Relaxed structures: VPO5

In VPO5, every P atom was replaced by N, As or Nb. Each began in the structure of VPO5, and the atoms and the lattice relaxed within its symmetry.

VPO5 (P4/nmm), relaxed in HSE06+D3 (VASP):
{"group": "P4/nmm", "origin": 2, "cell": {"a": 6.154, "c": 4.352}, "sites": [["O", "2c", 0.25, 0.25, 0.2414], ["O", "8i", 0.0483, 0.75, 0.2055], ["P", "2a", 0.25, 0.75, 0], ["V", "2c", 0.25, 0.25, 0.884]]}

VPO5 (P4/nmm), relaxed in rev-vdW-DF2 (VASP):
{"group": "P4/nmm", "origin": 2, "cell": {"a": 6.222, "c": 4.195}, "sites": [["O", "2c", 0.25, 0.25, 0.2537], ["O", "8i", 0.0484, 0.75, 0.2158], ["P", "2a", 0.25, 0.75, 0], ["V", "2c", 0.25, 0.25, 0.8739]]}

VPO5 (P4/nmm), relaxed in r2SCAN+D3(BJ) (VASP):
{"group": "P4/nmm", "origin": 2, "cell": {"a": 6.179, "c": 4.145}, "sites": [["O", "2c", 0.25, 0.25, 0.2559], ["O", "8i", 0.0488, 0.75, 0.2158], ["P", "2a", 0.25, 0.75, 0], ["V", "2c", 0.25, 0.25, 0.8732]]}

VPO5 (P4/nmm), relaxed in LDA (Quantum ESPRESSO) (doubtful: it relaxed to a cell whose proportions differ from the given one's by over 8%):
{"group": "P4/nmm", "origin": 2, "cell": {"a": 6.164, "c": 4.017}, "sites": [["O", "2c", 0.25, 0.25, 0.2602], ["O", "8i", 0.0474, 0.75, 0.222], ["P", "2a", 0.25, 0.75, 0], ["V", "2c", 0.25, 0.25, 0.8665]]}

VNO5 (P4/nmm), unstable to distortion according to a learned potential, relaxed in rev-vdW-DF2 (VASP):
{"group": "P4/nmm", "origin": 2, "cell": {"a": 5.905, "c": 4.153}, "sites": [["N", "2a", 0.25, 0.75, 0], ["O", "2c", 0.25, 0.25, 0.2932], ["O", "8i", 0.0646, 0.75, 0.2022], ["V", "2c", 0.25, 0.25, 0.9106]]}

VNO5 (P4/nmm), unstable to distortion according to a learned potential, relaxed in r2SCAN+D3(BJ) (VASP):
{"group": "P4/nmm", "origin": 2, "cell": {"a": 5.866, "c": 4.126}, "sites": [["N", "2a", 0.25, 0.75, 0], ["O", "2c", 0.25, 0.25, 0.2947], ["O", "8i", 0.0647, 0.75, 0.2016], ["V", "2c", 0.25, 0.25, 0.9117]]}

VAsO5 (P4/nmm), unstable to distortion according to a learned potential, relaxed in rev-vdW-DF2 (VASP):
{"group": "P4/nmm", "origin": 2, "cell": {"a": 6.462, "c": 4.238}, "sites": [["As", "2a", 0.25, 0.75, 0], ["O", "2c", 0.25, 0.25, 0.2397], ["O", "8i", 0.0358, 0.75, 0.2393], ["V", "2c", 0.25, 0.25, 0.8632]]}

VAsO5 (P4/nmm), unstable to distortion according to a learned potential, relaxed in r2SCAN+D3(BJ) (VASP):
{"group": "P4/nmm", "origin": 2, "cell": {"a": 6.41, "c": 4.182}, "sites": [["As", "2a", 0.25, 0.75, 0], ["O", "2c", 0.25, 0.25, 0.2424], ["O", "8i", 0.0366, 0.75, 0.2378], ["V", "2c", 0.25, 0.25, 0.8625]]}

VNbO5 (P4/nmm), relaxed in HSE06+D3 (VASP):
{"group": "P4/nmm", "origin": 2, "cell": {"a": 6.717, "c": 4.234}, "sites": [["Nb", "2a", 0.25, 0.75, 0], ["O", "2c", 0.25, 0.25, 0.2202], ["O", "8i", 0.0225, 0.75, 0.2402], ["V", "2c", 0.25, 0.25, 0.8477]]}

VNbO5 (P4/nmm), relaxed in rev-vdW-DF2 (VASP):
{"group": "P4/nmm", "origin": 2, "cell": {"a": 6.798, "c": 4.058}, "sites": [["Nb", "2a", 0.25, 0.75, 0], ["O", "2c", 0.25, 0.25, 0.2306], ["O", "8i", 0.0228, 0.75, 0.2533], ["V", "2c", 0.25, 0.25, 0.8325]]}

VNbO5 (P4/nmm), relaxed in LDA (Quantum ESPRESSO) (doubtful: it relaxed to a cell whose proportions differ from the given one's by over 8%):
{"group": "P4/nmm", "origin": 2, "cell": {"a": 6.749, "c": 3.839}, "sites": [["Nb", "2a", 0.25, 0.75, 0], ["O", "2c", 0.25, 0.25, 0.2368], ["O", "8i", 0.022, 0.75, 0.2629], ["V", "2c", 0.25, 0.25, 0.818]]}

VAsO5 (P4/nmm), held on the lattice of VPO5, relaxed in HSE06+D3 (VASP):
{"group": "P4/nmm", "origin": 2, "cell": {"a": 6.154, "c": 4.35}, "sites": [["As", "2a", 0.25, 0.75, 0], ["O", "2c", 0.25, 0.25, 0.2264], ["O", "8i", 0.0391, 0.75, 0.2419], ["V", "2c", 0.25, 0.25, 0.8665]]}

VAsO5 (P4/nmm), held on the lattice of VPO5, relaxed in rev-vdW-DF2 (VASP):
{"group": "P4/nmm", "origin": 2, "cell": {"a": 6.222, "c": 4.196}, "sites": [["As", "2a", 0.25, 0.75, 0], ["O", "2c", 0.25, 0.25, 0.2382], ["O", "8i", 0.0387, 0.75, 0.2561], ["V", "2c", 0.25, 0.25, 0.857]]}

VAsO5 (P4/nmm), held on the lattice of VPO5, relaxed in r2SCAN+D3(BJ) (VASP):
{"group": "P4/nmm", "origin": 2, "cell": {"a": 6.179, "c": 4.146}, "sites": [["As", "2a", 0.25, 0.75, 0], ["O", "2c", 0.25, 0.25, 0.2408], ["O", "8i", 0.0393, 0.75, 0.254], ["V", "2c", 0.25, 0.25, 0.8568]]}
